Ti6AlGa2N3 (C2/c)

Ti6AlGa2N3 was modelled from Zr2GaN (R-3m) by replacing 33.3% of the Ga by Al in an ordered pattern, then replacing Zr by Ti, then rearranging the Al and Ga atoms into a pattern of space group C2/c.

How was it computed?
Structure relaxed by r2SCAN in our DFT code. Also run on that structure: the hybrid HSE06 (our DFT code). Relaxed separately: PBEsol (our DFT code) and the machine-learned potential PET-OMat-S.

Computing times, on virtual CPUs of a shared AMD EPYC server
Method | k-points | One run
r2SCAN (our DFT code) | 8×8×3 | 2.6 min on 2 CPUs
r2SCAN (VASP) | 8×8×3 | not given
PBEsol (our DFT code) | 8×8×3 | 1.7 min on 2 CPUs
HSE06 (our DFT code) | 8×8×3 | 2.1 min on 16 CPUs
HSE12s (our DFT code) | 8×8×3 | 2.5 min on 16 CPUs
PET-OMat-S | n/a | under 1 s on 1 CPU
One run is the wall time to compute the 24-atom cell from scratch, at fixed geometry with those k-points, plus any analysis of its bands, orbitals and charges, which differs between methods.

HSE06 tends to make a metal's bands too wide and its moments too large, so a GGA is often nearer to measurement. The density of states is a broadened average over interpolated bands, and can be 20% or more from the value at the Fermi level itself.

Where are the atoms?
Monoclinic, C2/c (No. 15), with a = 5.168 Å, b = 8.954 Å, c = 13.595 Å, β = 97.2°
N 8f (0.250, 0.583, 0), 4c (1/4, 1/4, 0)
Al 4e (0, 0.583, 1/4)
Ga 4e (0, 0.083, 3/4), 4e (0, 0.250, 1/4)
Ti 8f (0.112, 0.250, 0.5861), 8f (0.112, 0.416, 0.0860), 8f (0.111, 0.083, 0.0861)

What is known of its stability?
At 0 K, PBEsol finds no imaginary vibration at the zone centre.

What does the calculation predict?
Property | r2SCAN | HSE06 | PBEsol | PET-OMat-S
Formation energy (eV/atom) | −1.263 | n/a | −1.273 | −1.180
Volume per atom (Å³) | 13.00 | n/a | 12.78 | 13.26
Bulk modulus (GPa) | n/a | n/a | 165 | 138
Density of states within 0.4 eV of E_F (states/eV per atom) | 0.44 | 0.31 | 0.46 | n/a
Shear modulus (GPa) | n/a | n/a | 105 | 82
Debye temperature from elasticity (K) | n/a | n/a | 624 | 555

It has no band gap in r2SCAN, and the states at the Fermi level are mainly Ti d. It has none in HSE06 or HSE12s either.